Relaxed structures: LuAg2GaO4

The Ga and Lu atoms of LuAg2GaO4 were arranged in different patterns on the sites that they share. All patterns used one cell of 24 atoms with 6 of these sites, and the atoms and the lattice relaxed.

LuAg2GaO4 (P-1), C2/m order, relaxed in PBE (VASP):
{"group": "P-1", "cell": {"a": 3.249, "b": 5.577, "c": 6.52, "alpha": 97.85, "beta": 104.42, "gamma": 90.0}, "sites": [["Ag", "2i", 0.2502, 0.2663, 0.5006], ["Ga", "1c", 0, 0.5, 0], ["Lu", "1d", 0.5, 0, 0], ["O", "2i", 0.0823, 0.2147, 0.1647], ["O", "2i", 0.4176, 0.3265, 0.8351]]}
